Relaxed structures: Cu3Sn

Films of Cu3Sn with (100) faces were cut to different thicknesses. Each has the bulk's composition, and bare surfaces. The in-plane lattice was held at the bulk's, and all atoms relaxed.

Cu3Sn (Pmmn), relaxed in PBEsol (GPAW):
{"group": "Pmmn", "origin": 2, "cell": {"a": 4.272, "b": 5.452, "c": 4.771}, "sites": [["Cu", "2b", 0.25, 0.75, 0.301], ["Cu", "4e", 0.25, 0.0027, 0.8445], ["Sn", "2a", 0.25, 0.25, 0.3426]]}
